Relaxed structures: RuO2

One point defect at a time was put into RuO2: O vacancy; Ru vacancy; O interstitial. The perfect cell has 24 atoms. Its lattice was held, and the atoms relaxed.

A neutral O vacancy in RuO2 (P42/mnm), 24-atom cell, relaxed in PBE (Quantum ESPRESSO):
{"group": "Imm2", "cell": {"a": 6.4, "b": 12.481, "c": 6.4}, "sites": [["O", "2a", 0, 0, 0.1898], ["O", "2a", 0, 0, 0.8047], ["O", "2b", 0, 0.5, 0.8144], ["O", "4d", 0, 0.249, 0.8021], ["O", "4d", 0, 0.2493, 0.197], ["O", "8e", 0.1927, 0.3769, 0.496], ["O", "8e", 0.1967, 0.1239, 0.5026], ["Ru", "2a", 0, 0, 0.4985], ["Ru", "2b", 0, 0.5, 0.5084], ["Ru", "4d", 0, 0.126, 0.9976], ["Ru", "4d", 0, 0.2501, 0.5013], ["Ru", "4d", 0, 0.376, 0.9998]]}

A neutral Ru vacancy in RuO2 (P42/mnm), 24-atom cell, relaxed in PBE (Quantum ESPRESSO):
{"group": "Immm", "cell": {"a": 6.4, "b": 6.4, "c": 12.481}, "sites": [["O", "4e", 0.194, 0, 0], ["O", "4f", 0.176, 0, 0.5], ["O", "8l", 0, 0.2857, 0.1408], ["O", "8l", 0, 0.3103, 0.3739], ["O", "8m", 0.1974, 0, 0.2558], ["Ru", "2b", 0, 0.5, 0.5], ["Ru", "4i", 0, 0, 0.1278], ["Ru", "4i", 0, 0, 0.3785], ["Ru", "4j", 0, 0.5, 0.2445]]}

A neutral O interstitial in RuO2 (P42/mnm), 24-atom cell, relaxed in PBE (Quantum ESPRESSO):
25
Lattice="-4.5258 4.5258 0 -4.5258 -4.5258 0 4.5258 0 6.2404" pbc="T T T"
Ru -4.472 4.474 0.041
O -3.223 -3.083 0.116
O -5.844 -1.527 0.103
O -3.101 1.298 0.064
O -5.877 3.129 0.056
Ru -4.49 -0.107 0.193
Ru -2.182 -2.296 1.622
O -0.845 0.827 1.592
Ru -2.229 2.182 1.623
O -3.588 3.53 1.557
O -3.53 -0.938 1.688
O -5.352 0.845 1.653
O -2.998 -3.208 3.142
Ru 0.107 -0.035 3.052
O -1.442 3.223 3.129
O -1.298 -1.425 3.181
Ru -4.474 -0.054 3.204
O -3.129 1.351 3.189
O -0.516 1.328 4.334
O -0.817 -3.708 4.743
Ru -2.193 -2.333 4.743
O -3.599 -0.927 4.743
O 0.861 -0.861 4.743
Ru -2.327 2.327 4.743
O -1.328 0.516 5.152
